Relaxed structures: NiGe

Films of NiGe with (100) faces were cut to different thicknesses. Each has the bulk's composition, and bare surfaces. The in-plane lattice was held at the bulk's, and all atoms relaxed.

The (100) surface of NiGe (Pnma), 10.7 Å film, relaxed in PBEsol (VASP):
16
Lattice="3.4289 0 0 0 5.7461 0 0 0 22.9974" pbc="T T F"
Ge 2.572 5.198 6.548
Ni 2.572 1.762 7.527
Ni 0.857 3.874 7.559
Ge 0.857 0.506 8.424
Ge 2.572 3.415 9.153
Ni 2.572 1.094 10.121
Ni 0.857 4.724 10.233
Ge 0.857 2.41 11.139
Ge 2.572 5.283 11.858
Ni 2.572 1.851 12.764
Ni 0.857 3.967 12.876
Ge 0.857 0.542 13.844
Ge 2.572 3.379 14.574
Ni 2.572 1.001 15.438
Ni 0.857 4.635 15.47
Ge 0.857 2.325 16.449
